Relaxed structures: MgCdHg6Se8

One point defect at a time was put into MgCdHg6Se8: Se vacancy (next to 1 Cd and 3 Hg); Cd-on-Hg antisite (site 3 of 3). The perfect cell has 32 atoms. Its lattice was held, and the atoms relaxed.

MgCdHg6Se8 (Amm2), relaxed in r2SCAN (VASP):
{"group": "Amm2", "cell": {"a": 8.716, "b": 8.703, "c": 12.291}, "sites": [["Cd", "2a", 0, 0, 0.4985], ["Hg", "2a", 0, 0, 0.0008], ["Hg", "2b", 0.5, 0, 0.001], ["Hg", "8f", 0.2523, 0.2484, 0.2499], ["Mg", "2b", 0.5, 0, 0.4989], ["Se", "4c", 0.2499, 0, 0.8752], ["Se", "4c", 0.2559, 0, 0.3793], ["Se", "4d", 0, 0.2486, 0.6254], ["Se", "4e", 0.5, 0.243, 0.6207]]}

MgCdHg6Se8 (Amm2), relaxed in PBEsol (VASP):
{"group": "Amm2", "cell": {"a": 8.661, "b": 8.645, "c": 12.206}, "sites": [["Cd", "2a", 0, 0, 0.4989], ["Hg", "2a", 0, 0, 0.0007], ["Hg", "2b", 0.5, 0, 0.0006], ["Hg", "8f", 0.2518, 0.2487, 0.2499], ["Mg", "2b", 0.5, 0, 0.499], ["Se", "4c", 0.2498, 0, 0.8751], ["Se", "4c", 0.2541, 0, 0.3785], ["Se", "4d", 0, 0.2488, 0.6253], ["Se", "4e", 0.5, 0.2448, 0.6216]]}

A neutral Se vacancy (next to 1 Cd and 3 Hg) in MgCdHg6Se8 (Amm2), 32-atom cell, relaxed in r2SCAN (VASP):
31
Lattice="0 -8.7035 0 8.7164 0 0 0 0 12.2908" pbc="T T T"
Hg 4.358 -8.651 0.017
Hg 0 -0.068 0.101
Se 4.358 -2.283 1.423
Se 0 -6.54 1.527
Se 0 -2.273 1.536
Se 4.358 -6.487 1.557
Hg 2.241 -2.441 3.066
Hg 6.475 -2.441 3.066
Hg 2.162 -6.5 3.171
Hg 6.554 -6.5 3.171
Se 2.257 -0.113 4.6
Se 6.46 -0.113 4.6
Se 1.916 -4.394 4.797
Se 6.801 -4.394 4.797
Hg 4.358 -4.52 5.554
Cd 0 -8.358 5.87
Mg 4.358 -0.026 6.145
Hg 0 -2.503 7.341
Se 4.358 -6.579 7.517
Se 0 -6.29 7.468
Se 4.358 -2.254 7.495
Hg 2.119 -6.719 8.923
Hg 6.597 -6.719 8.923
Hg 2.589 -2.289 9.45
Hg 6.128 -2.289 9.45
Se 2.23 -4.533 10.743
Se 6.487 -4.533 10.743
Se 2.152 -0.026 10.721
Se 6.564 -0.026 10.721
Cd 0 -4.379 12.217
Mg 4.358 -4.445 12.254

A neutral Se vacancy (next to 1 Cd and 3 Hg) in MgCdHg6Se8 (Amm2), 32-atom cell, relaxed in PBEsol (VASP):
31
Lattice="0 -8.6451 0 8.6606 0 0 0 0 12.206" pbc="T T T"
Hg 4.33 -8.63 0.009
Hg 0 -0.073 0.066
Se 4.33 -2.264 1.44
Se 0 -6.511 1.518
Se 4.33 -6.471 1.545
Se 0 -2.248 1.532
Hg 2.153 -6.447 3.143
Hg 6.507 -6.447 3.143
Hg 2.215 -2.414 3.064
Hg 6.446 -2.414 3.064
Se 2.233 -0.109 4.557
Se 6.428 -0.109 4.557
Se 1.9 -4.37 4.774
Se 6.761 -4.37 4.774
Hg 4.33 -4.51 5.603
Cd 0 -8.326 5.845
Mg 4.33 -0.021 6.104
Hg 0 -2.558 7.233
Se 0 -6.219 7.377
Se 4.33 -2.266 7.433
Se 4.33 -6.527 7.499
Hg 2.08 -6.63 8.882
Hg 6.58 -6.63 8.882
Hg 2.542 -2.265 9.353
Hg 6.119 -2.265 9.353
Se 2.14 -0.018 10.633
Se 6.521 -0.018 10.633
Se 2.191 -4.494 10.66
Se 6.47 -4.494 10.66
Cd 0 -4.353 12.164
Mg 4.33 -4.413 12.166

A neutral Cd-on-Hg antisite (site 3 of 3) in MgCdHg6Se8 (Amm2), 32-atom cell, relaxed in r2SCAN (VASP):
32
Lattice="0 -8.7035 0 8.7164 0 0 0 0 12.2908" pbc="T T T"
Hg 0 0 0.001
Cd 4.358 0 0.019
Se 0 -6.516 1.539
Se 4.358 -6.478 1.47
Se 0 -2.187 1.539
Se 4.358 -2.225 1.47
Hg 2.2 -6.541 3.067
Hg 6.516 -6.541 3.067
Hg 2.2 -2.162 3.067
Hg 6.516 -2.162 3.067
Se 2.179 -4.352 4.608
Se 6.538 -4.352 4.608
Se 2.23 0 4.661
Se 6.486 0 4.661
Cd 0 0 6.128
Mg 4.358 0 6.131
Hg 0 -4.352 6.157
Hg 4.358 -4.352 6.157
Se 4.358 -6.589 7.628
Se 4.358 -2.115 7.628
Se 0 -6.54 7.691
Se 0 -2.163 7.691
Hg 2.2 -6.517 9.221
Hg 6.516 -6.517 9.221
Hg 2.2 -2.187 9.221
Hg 6.516 -2.187 9.221
Se 2.232 -4.352 10.809
Se 6.484 -4.352 10.809
Se 2.195 0 10.769
Se 6.522 0 10.769
Cd 0 -4.352 12.27
Mg 4.358 -4.352 12.287

A neutral Cd-on-Hg antisite (site 3 of 3) in MgCdHg6Se8 (Amm2), 32-atom cell, relaxed in PBEsol (VASP):
32
Lattice="0 -8.6451 0 8.6606 0 0 0 0 12.206" pbc="T T T"
Hg 0 0 0.004
Cd 4.33 0 0.012
Se 0 -6.473 1.528
Se 4.33 -6.449 1.472
Se 0 -2.172 1.528
Se 4.33 -2.196 1.472
Hg 2.183 -6.496 3.046
Hg 6.478 -6.496 3.046
Hg 2.183 -2.149 3.046
Hg 6.478 -2.149 3.046
Se 2.164 -4.323 4.575
Se 6.497 -4.323 4.575
Se 2.201 0 4.619
Se 6.46 0 4.619
Hg 0 -4.323 6.112
Hg 4.33 -4.323 6.109
Cd 0 0 6.091
Mg 4.33 0 6.09
Se 0 -6.495 7.637
Se 4.33 -6.529 7.587
Se 0 -2.151 7.637
Se 4.33 -2.116 7.587
Hg 2.182 -6.476 9.157
Hg 6.478 -6.476 9.157
Hg 2.182 -2.169 9.157
Hg 6.478 -2.169 9.157
Se 2.203 -4.323 10.725
Se 6.458 -4.323 10.725
Se 2.177 0 10.694
Se 6.484 0 10.694
Cd 0 -4.323 12.191
Mg 4.33 -4.323 12.201
